Crystal record: YMoN3 (P21/m)

The starting structure is a calculated one from the Alexandria database (agm003718339).

How was it computed?
Structure relaxed by HSE06 in our DFT code. Also run on that structure: revTPSS (VASP). Relaxed separately: r2SCAN (our DFT code) and the machine-learned potential PET-OMAD-S.

Computing times, on virtual CPUs of a shared Intel Xeon server
Method | k-points | One run
HSE06 (our DFT code) | 4×6×3 | 1.7 min on 2 CPUs
r2SCAN (our DFT code) | 5×7×4 | 95 s on 1 CPU
revTPSS (VASP) | 5×7×4 | not given
TASK (VASP) | 5×7×4 | not given
r2SCANh (VASP) | 3×4×2 | not given
PET-OMAD-S | n/a | under 1 s on 1 CPU
One run is the wall time to compute the 10-atom cell from scratch, at fixed geometry with those k-points, plus any analysis of its bands, orbitals and charges, which differs between methods. Semilocal runs correct the energies, forces and stresses of HSE06 (our DFT code) for a coarse k-mesh, and a single run's time leaves them out.

Where are the atoms?
The crystal is monoclinic (P21/m). Its primitive cell in extended XYZ format, in Å:
10
Lattice="5.5441 0 0.0063 0 3.6541 0 -2.7053 0 7.5027" pbc="T T T"
N -1.968 2.741 6.584
N 4.807 0.914 0.925
N 0.752 2.741 5.499
N 2.087 0.914 2.01
N 4.457 2.741 2.939
N -1.619 0.914 4.57
Y 0.716 2.741 1.378
Y 2.123 0.914 6.131
Mo -0.946 2.741 5.061
Mo 3.785 0.914 2.448

Y has 6 N at 2.30 to 2.38 Å; Mo has 5 N at 1.75 to 2.13 Å.

What does the calculation predict?
Band gap (eV): HSE06 gives 2.27, r2SCAN gives 1.52, revTPSS gives 1.34
Formation energy (eV/atom): HSE06 gives −0.948, r2SCAN gives −1.106, PET-OMAD-S gives −1.025
Volume per atom (Å³): HSE06 gives 15.21, r2SCAN gives 15.35, PET-OMAD-S gives 15.14
Bulk modulus (GPa): PET-OMAD-S gives 130
Harmonic-mean electron mass (m_e): r2SCAN gives 0.874
Harmonic-mean hole mass (m_e): r2SCAN gives 0.75
Shear modulus (GPa): PET-OMAD-S gives 48
Debye temperature from elasticity (K): PET-OMAD-S gives 418

What is known of its stability?
At 0 K, HSE06 finds no imaginary vibration at the zone centre.